Relaxed structures: TbNi2P2

Films of TbNi2P2 with (100) faces were cut to different thicknesses. Each has the bulk's composition, and bare surfaces. The in-plane lattice was held at the bulk's, and all atoms relaxed.

TbNi2P2 (I4/mmm), spin-polarized, relaxed in PBEsol:
{"group": "I4/mmm", "cell": {"a": 3.804, "c": 9.389}, "sites": [["Ni", "4d", 0, 0.5, 0.25], ["P", "4e", 0, 0, 0.3773], ["Tb", "2a", 0, 0, 0]]}

The (100) surface of TbNi2P2 (I4/mmm), 3.8 Å film, spin-polarized, relaxed in PBEsol:
10
Lattice="9.3891 0 0 0 3.8036 0 0 0 14.9129" pbc="T T F"
P 1.194 1.902 6.404
P 8.195 1.902 6.404
Tb 4.695 1.902 6.584
Ni 2.218 0 6.692
Ni 7.171 0 6.692
Ni 2.476 1.902 8.221
Ni 6.913 1.902 8.221
Tb 0 0 8.329
P 3.5 0 8.509
P 5.889 0 8.509

The (100) surface of TbNi2P2 (I4/mmm), 5.7 Å film, spin-polarized, relaxed in PBEsol:
15
Lattice="9.3891 0 0 0 3.8036 0 0 0 16.8258" pbc="T T F"
P 1.138 1.902 6.414
P 8.251 1.902 6.414
Tb 4.695 1.902 6.562
Ni 2.204 0 6.685
Ni 7.186 0 6.685
Tb 0 0 8.413
P 3.534 0 8.413
P 5.855 0 8.413
Ni 2.327 1.902 8.413
Ni 7.062 1.902 8.413
Ni 2.204 0 10.141
Ni 7.186 0 10.141
Tb 4.695 1.902 10.263
P 1.138 1.902 10.412
P 8.251 1.902 10.412

The (100) surface of TbNi2P2 (I4/mmm), 7.7 Å film, spin-polarized, relaxed in PBEsol:
20
Lattice="9.3891 0 0 0 3.8036 0 0 0 18.7386" pbc="T T F"
P 1.143 1.902 6.424
P 8.247 1.902 6.424
Tb 4.695 1.902 6.543
Ni 2.184 0 6.68
Ni 7.205 0 6.68
P 3.538 0 8.377
P 5.851 0 8.377
Ni 2.329 1.902 8.435
Ni 7.06 1.902 8.435
Tb 0 0 8.459
Ni 2.365 0 10.303
Ni 7.024 0 10.303
Tb 4.695 1.902 10.279
P 1.157 1.902 10.361
P 8.233 1.902 10.361
Ni 2.51 1.902 12.058
Ni 6.879 1.902 12.058
Tb 0 0 12.196
P 3.552 0 12.315
P 5.837 0 12.315
